Relaxed structures: Li3Sb

In Li3Sb, every Sb atom was replaced by As or Bi. Each began in the structure of Li3Sb, and the atoms and the lattice relaxed within its symmetry.

Li3Sb (Fm-3m), relaxed in rev-vdW-DF2 (CP2K):
{"group": "Fm-3m", "cell": {"a": 6.565}, "sites": [["Li", "4b", 0, 0, 0.5], ["Li", "8c", 0.25, 0.25, 0.25], ["Sb", "4a", 0, 0, 0]]}

Li3As (Fm-3m), relaxed in LDA (ABINIT):
{"group": "Fm-3m", "cell": {"a": 5.974}, "sites": [["As", "4a", 0, 0, 0], ["Li", "4b", 0, 0, 0.5], ["Li", "8c", 0.25, 0.25, 0.25]]}

Li3As (Fm-3m), relaxed in rev-vdW-DF2 (CP2K):
{"group": "Fm-3m", "cell": {"a": 6.132}, "sites": [["As", "4a", 0, 0, 0], ["Li", "4b", 0, 0, 0.5], ["Li", "8c", 0.25, 0.25, 0.25]]}

Li3Bi (Fm-3m), relaxed in LDA (ABINIT):
{"group": "Fm-3m", "cell": {"a": 6.538}, "sites": [["Bi", "4a", 0, 0, 0], ["Li", "4b", 0, 0, 0.5], ["Li", "8c", 0.25, 0.25, 0.25]]}

Li3Bi (Fm-3m), relaxed in rev-vdW-DF2 (CP2K):
{"group": "Fm-3m", "cell": {"a": 6.75}, "sites": [["Bi", "4a", 0, 0, 0], ["Li", "4b", 0, 0, 0.5], ["Li", "8c", 0.25, 0.25, 0.25]]}

Li3Bi (Fm-3m), held on the lattice of Li3Sb, relaxed in r2SCAN (VASP):
{"group": "Fm-3m", "cell": {"a": 6.532}, "sites": [["Bi", "4a", 0, 0, 0], ["Li", "4b", 0, 0, 0.5], ["Li", "8c", 0.25, 0.25, 0.25]]}

Li3Bi (Fm-3m), held on the lattice of Li3Sb, relaxed in LDA (ABINIT):
{"group": "Fm-3m", "cell": {"a": 6.381}, "sites": [["Bi", "4a", 0, 0, 0], ["Li", "4b", 0, 0, 0.5], ["Li", "8c", 0.25, 0.25, 0.25]]}

Li3Bi (Fm-3m), held on the lattice of Li3Sb, relaxed in rev-vdW-DF2 (CP2K):
{"group": "Fm-3m", "cell": {"a": 6.565}, "sites": [["Bi", "4a", 0, 0, 0], ["Li", "4b", 0, 0, 0.5], ["Li", "8c", 0.25, 0.25, 0.25]]}
